Computed properties of TaNb2Si2C5 (P3m1)

This crystal was derived from ZrNb2Si2C5 (P3m1; itself made from SiC by substitution) by replacing Zr by Ta.

How was it computed?
Our DFT code relaxed the cell in r2SCAN, with our DFT code's soft PAW datasets, plane waves to 500 eV, Gaussian smearing of 0.1 eV. A copy was also relaxed with the hybrid HSE06 (our DFT code) and PBEsol (our DFT code).

Computing times, on virtual CPUs of a shared AMD EPYC server
Method | k-points | One run
r2SCAN (our DFT code) | 11×11×2 | 31 s on 1 CPU
PBEsol (our DFT code) | 11×11×2 | 18 s on 1 CPU
r2SCAN+D3(BJ)-ATM (our DFT code) | 11×11×2 | 17 s on 1 CPU
MS-PBEl (VASP) | 11×11×2 | not given
HSEsol (our DFT code) | 10×10×2 | 70 s on 2 CPUs
HSE06 (our DFT code) | 10×10×2 | 77 s on 2 CPUs
One run is the wall time to compute the 10-atom cell from scratch, at fixed geometry with those k-points, plus any analysis of its bands, orbitals and charges, which differs between methods.

The formation energy's elemental references include diamond-cubic C. HSE06 tends to make a metal's bands too wide and its moments too large, so a GGA is often nearer to measurement. The density of states is a broadened average over interpolated bands, and can be 20% or more from the value at the Fermi level itself.

Where are the atoms?
{"space_group": "P3m1 (No. 156)", "abc_angstrom": [3.25, 3.25, 13.839], "angles": [90, 90, 120], "sites": [["C", "1a", 0, 0, 0.9484], ["C", "1c", 0.6667, 0.3333, 0.3404], ["C", "1b", 0.3333, 0.6667, 0.1272], ["C", "1a", 0, 0, 0.5575], ["C", "1b", 0.3333, 0.6667, 0.7682], ["Si", "1a", 0, 0, 0.8098], ["Si", "1b", 0.3333, 0.6667, 0.9905], ["Ta", "1b", 0.3333, 0.6667, 0.6119], ["Nb", "1a", 0, 0, 0.4035], ["Nb", "1c", 0.6667, 0.3333, 0.1927]]}

What does the calculation predict?
Property | r2SCAN | HSE06 | PBEsol
Formation energy (eV/atom) | −0.093 | −0.029 | 0.032
Volume per atom (Å³) | 12.66 | 12.53 | 12.48
Bulk modulus (GPa) | n/a | n/a | 210
Density of states at E_F (states/eV per atom) | 0.30 | 0.19 | 0.34

It has no band gap in r2SCAN, and the states at the Fermi level are mainly Nb d and Ta d. It has none in HSEsol or HSE06 either.

What is known of its stability?
At 0 K, r2SCAN finds no imaginary vibration at the zone centre.